Tetragonal Sc2ZrAg3 from first principles

Sc2ZrAg3 was derived from Sc2ZrPd3 (P4/mmm) by replacing Pd by Ag.

Method
Our DFT code relaxed the cell in r2SCAN, with our DFT code's soft PAW datasets, plane waves to 500 eV, Gaussian smearing of 0.1 eV. A copy was also relaxed with PBEsol (our DFT code).

Computing times, on virtual CPUs of a shared AMD EPYC server
Method | k-points | One run
r2SCAN (our DFT code) | 11×11×4 | 46 s on 1 CPU
r2SCAN (VASP) | 11×11×4 | not given
PBEsol (our DFT code) | 11×11×4 | 22 s on 1 CPU
MN15-L (VASP) | 11×11×4 | not given
r2SCAN+SOC (our DFT code) | 11×11×4 | 53 s on 2 CPUs
HSE06 (our DFT code) | 9×9×3 | 31 s on 4 CPUs
HSEsol (our DFT code) | 9×9×3 | 32 s on 4 CPUs
One run is the wall time to compute the 6-atom cell from scratch, at fixed geometry with those k-points, plus any analysis of its bands, orbitals and charges, which differs between methods.

The plasma energy is the unscreened one, from the bands' slopes on the Fermi surface, which was sampled on a fine grid of its own, and not on the k-mesh. It is not the plasmon's energy, which is shifted by transitions between bands. Among metals that have been measured, Drude fits to optical data mostly come within 10% of such values for simple and noble metals. They are up to about 40% lower for transition metals and their compounds, and lower still for strongly correlated ones. The mean over directions is a root mean square. The product ρλ of resistivity and mean free path follows from the Fermi surface alone, which was sampled on a fine grid of its own, and not on the k-mesh. It assumes one mean free path λ for all electrons, and gives neither ρ nor λ by itself. The smaller it is, the less resistivity a thin film's or wire's surfaces add. As a guide to real films it is rough: among metals that have been measured, fits to resistivity against thickness match it for some, and are larger for most, at times tenfold. The mean over directions is a harmonic one.

Structure
{"space_group": "P4/mmm (No. 123)", "abc_angstrom": [3.349, 3.349, 10.66], "angles": [90, 90, 90], "sites": [["Sc", "2g", 0, 0, 0.3361], ["Zr", "1a", 0, 0, 0], ["Ag", "1d", 0.5, 0.5, 0.5], ["Ag", "2h", 0.5, 0.5, 0.1745]]}

Properties
Method | Formation energy (eV/atom) | Volume per atom (Å³) | Drude plasma energy (mean over directions), in eV | Resistivity times mean free path, ρλ (mean over directions), in 10⁻¹⁶ Ω m²
r2SCAN | −0.168 | 19.92 | 4.45 | 10.10
PBEsol | −0.203 | 19.31 | 4.37 | 10.19

It has no band gap in r2SCAN, and the states at the Fermi level are mainly Zr d and Sc d. It has none in HSE06 or HSEsol either.

Stability
At 0 K, PBEsol finds an imaginary vibration in a supercell of 192 atoms, which may only come from too few k-points.